Computed properties of ScBi2SbTe6 (Cm)

The starting structure is that of Bi2Te3 (R-3m), with 1/4 of the Bi replaced by Sb and 1/4 of the Bi replaced by Sc in one ordered arrangement.

The geometry is from PBE+D3(BJ) (VASP, 450 eV cutoff) under symmetry constraints. Single-point runs followed with the hybrid HSE06 (VASP).

Computing times, on virtual CPUs of a shared server
Method | k-points | One run
PBE+D3(BJ) (VASP) | 6×3×6 | not given
SCAN (GPAW) | 6×3×6 | 43 min on 8 CPUs
HSE06 (VASP) | 3×2×3 | not given
One run is the wall time to compute the 10-atom cell from scratch, at fixed geometry with those k-points, plus any analysis of its bands, orbitals and charges, which differs between methods.

The HSE06 k-mesh misses a band edge, which was reached by a step of 0.10 eV along the PBE+D3(BJ) bands. Spin-orbit coupling is left out of the properties listed below, though the crystal holds Bi, Sb and Te.

The crystal is monoclinic (Cm). Its primitive cell in JSON:
{"lattice_angstrom": [[0.0, 4.2592, 0.0], [-0.8543, 0.0, 7.4057], [10.1242, -2.1296, -0.0167]], "species": ["Sc", "Sb", "Te", "Te", "Te", "Te", "Te", "Te", "Bi", "Bi"], "fractional": [[0.0931, 0.7007, 0.1862], [0.4024, 0.8011, 0.8049], [0.8169, 0.6125, 0.6339], [0.0031, 0.9861, 0.0062], [0.6753, 0.8702, 0.3507], [0.3152, 0.0964, 0.6305], [0.5065, 0.5164, 0.0129], [0.1831, 0.4187, 0.3662], [0.6038, 0.2006, 0.2075], [0.9005, 0.2971, 0.801]]}

Property | Method and value
Band gap (eV) | PBE+D3(BJ) gives 0.62, HSE06 gives 0.96
Formation energy (eV/atom) | PBE+D3(BJ) gives −0.438
Volume per atom (Å³) | PBE+D3(BJ) gives 31.93

In PBE+D3(BJ) the gap is indirect; the valence edge is mainly Te p.

At 0 K, the machine-learned potential PET-MAD-S 1.6+D3(BJ) finds no imaginary vibration in a supercell of 80 atoms.